Relaxed structures: As2Si3O9

Sheets with different numbers of (0001) layers were taken from layered As2Si3O9, stacked as in the bulk. Indices refer to the conventional cell of the ordered crystal (P63/m). Each sheet stands free in vacuum, and its atoms and in-plane lattice relaxed.

A sheet of As2Si3O9 (P63/m), 1 layer, relaxed in PBE+D3(BJ) (VASP):
14
Lattice="6.8572 0 0 -3.4286 5.9385 0 0 0 17.538" pbc="T T F"
As 3.429 1.98 6.566
O 2.552 0.652 7.411
O 5.016 1.884 7.411
O 2.717 3.402 7.411
Si 1.661 0.453 8.769
Si 5.634 1.212 8.769
O 0.387 1.487 8.769
Si 2.991 4.273 8.769
O -2.334 4.86 8.769
O 1.947 5.53 8.769
O 2.552 0.652 10.127
O 5.016 1.884 10.127
O 2.717 3.402 10.127
As 3.429 1.98 10.972

A sheet of As2Si3O9 (P63/m), 2 layers, relaxed in PBE+D3(BJ) (VASP):
28
Lattice="6.8495 0 0 -3.4247 5.9318 0 0 0 22.2112" pbc="T T F"
As 3.425 1.977 6.536
O 2.516 0.669 7.377
O 5.012 1.844 7.377
O 2.747 3.418 7.377
Si 1.658 0.471 8.758
Si 5.613 1.201 8.758
O 0.375 1.492 8.775
Si 3.003 4.26 8.758
O -2.32 4.861 8.775
O 1.945 5.511 8.775
O 2.582 0.646 10.089
O 4.999 1.913 10.089
O 2.694 3.373 10.089
As 3.425 1.977 11.011
As 0 3.955 11.2
O 0.731 2.559 12.122
O -1.574 4.019 12.122
O 0.843 5.286 12.122
O 1.479 0.421 13.437
O 5.745 1.07 13.437
O 3.05 4.44 13.437
Si 0.422 1.672 13.453
Si -2.188 4.731 13.453
Si 1.766 5.461 13.453
O 0.678 2.514 14.834
O -1.587 4.088 14.834
O 0.909 5.262 14.834
As 0 3.955 15.675
